BeScAlSe4 (I-4)

This crystal was built from BeGaAlSe4 (I-4) by replacing Ga by Sc.

Method
Structure relaxed by r2SCAN in our DFT code. Also run on that structure: the hybrid HSE06 (our DFT code). Relaxed separately: PBEsol (our DFT code).

Computing times, on virtual CPUs of a shared AMD EPYC server
Method | k-points | One run
r2SCAN (our DFT code) | 6×6×6 | 56 s on 1 CPU
PBEsol (our DFT code) | 6×6×6 | 44 s on 1 CPU
mBJ (VASP) | 6×6×6 | not given
HSE06 (our DFT code) | 4×4×4 | 45 s on 2 CPUs
DD-r2SCANH (VASP) | 4×4×4 | not given
One run is the wall time to compute the 7-atom cell from scratch, at fixed geometry with those k-points, plus any analysis of its bands, orbitals and charges, which differs between methods. One run of DD-r2SCANH (VASP) leaves out the run for its permittivity.

Structure
The crystal is tetragonal (I-4). Its primitive cell in JSON:
{"lattice_angstrom": [[2.8816, -2.8816, 5.2035], [-2.8816, 2.8816, 5.2035], [-2.8816, -2.8816, -5.2035]], "species": ["Be", "Al", "Sc", "Se", "Se", "Se", "Se"], "fractional": [[0.0, 0.0, 0.0], [0.75, 0.25, 0.5], [0.25, 0.75, 0.5], [0.6653, 0.1361, 0.0276], [0.8639, 0.8915, 0.5292], [0.1085, 0.6377, 0.9724], [0.3623, 0.3347, 0.4708]]}

Sc has 4 Se at 2.58 Å; Be has 4 Se at 2.25 Å; Al has 4 Se at 2.40 Å.

Properties
Property | Method and value
Band gap (eV) | r2SCAN gives 2.33, HSE06 gives 3.01, PBEsol gives 1.92
Formation energy (eV/atom) | r2SCAN gives −1.200, PBEsol gives −0.983
Volume per atom (Å³) | r2SCAN gives 24.69, PBEsol gives 23.97
Mean static permittivity | r2SCAN gives 8.7, PBEsol gives 9.6
Bulk modulus (GPa) | PBEsol gives 40
Harmonic-mean electron mass (m_e) | r2SCAN gives 0.950, PBEsol gives 0.879

In r2SCAN the gap is indirect; the valence edge is mainly Se p; the conduction edge is mainly Sc d.

Stability
At 0 K, r2SCAN finds no imaginary vibration at the zone centre.